Relaxed structures: Ga2C3N6

In Ga2C3N6, a fraction x of the Ga atoms was replaced by In. Every composition used one cell of 22 atoms with 4 of these sites, and the atoms and the lattice relaxed.

Ga2C3N6 (R-3c), relaxed in PBEsol:
{"group": "R-3c", "cell": {"a": 5.596, "c": 27.87}, "sites": [["C", "18e", 0, 0.3092, 0.75], ["Ga", "12c", 0, 0, 0.1641], ["N", "36f", 0.0017, 0.3922, 0.4595]]}

In2C3N6 (R-3c), relaxed in PBEsol:
{"group": "R-3c", "cell": {"a": 6.098, "c": 28.948}, "sites": [["C", "18e", 0, 0.3003, 0.25], ["In", "12c", 0, 0, 0.1635], ["N", "36f", 0.0059, 0.4028, 0.9574]]}
